Crystal record: Hf4CoIr3Sb4 (P-43m)

This crystal was built from TiCoSb (F-43m) by replacing 75% of the Co by Ir in an ordered pattern, then replacing Ti by Hf.

VASP relaxed the cell in PBEsol, with PBE PAW potentials (Co, Sb, Hf_pv, Ir), a 450 eV cutoff, Gaussian smearing of 0.02 eV. That geometry also served for G0W0@PBEsol (VASP). A copy was also relaxed with the machine-learned potential MACE-MPA-0.

Computing times, on virtual CPUs of a shared Intel Xeon server
Method | k-points | One run
PBEsol (VASP) | 4×4×4 | 84 s on 1 CPU
LAK (VASP) | 4×4×4 | 6.9 min on 2 CPUs
G0W0@PBEsol (VASP) | 2×2×2 | 11 min on 16 CPUs
MACE-MPA-0 | n/a | under 1 s on 1 CPU
One run is the wall time to compute the 12-atom cell from scratch, at fixed geometry with those k-points, plus any analysis of its bands, orbitals and charges, which differs between methods.

The G0W0@PBEsol gap is rough, as its k-mesh is coarse. The properties listed below are for a state with no moment on Co. Spin-orbit coupling is left out of the properties listed below, though the crystal holds Ir.

Property | PBEsol | G0W0@PBEsol | MACE-MPA-0
Band gap (eV) | 1.21 | 1.45 | n/a
Formation energy (eV/atom) | −0.875 | n/a | −0.829
Volume per atom (Å³) | 19.87 | n/a | 20.51
Bulk modulus (GPa) | 167 | n/a | 162
Harmonic-mean electron mass (m_e) | 1.790 | n/a | n/a

In PBEsol the gap is direct; the valence edge is mainly Hf d and Ir p; the conduction edge is mainly Co d, Ir d and Hf d.

At 0 K, PBEsol finds no imaginary vibration at the zone centre.

The crystal is cubic (P-43m). Its primitive cell in POSCAR format:
Hf4CoIr3Sb4
1.0
0 6.2011 0
0 0 6.2011
6.2011 0 0
Hf Ir Co Sb
4 3 1 4
Direct
0.9965 0.0035 0.0035
0.9965 0.4965 0.4965
0.5035 0.0035 0.4965
0.5035 0.4965 0.0035
0.75 0.75 0.75
0.25 0.75 0.25
0.25 0.25 0.75
0.75 0.25 0.25
0.5063 0.4937 0.4937
0.5063 0.0063 0.0063
0.9937 0.4937 0.0063
0.9937 0.0063 0.4937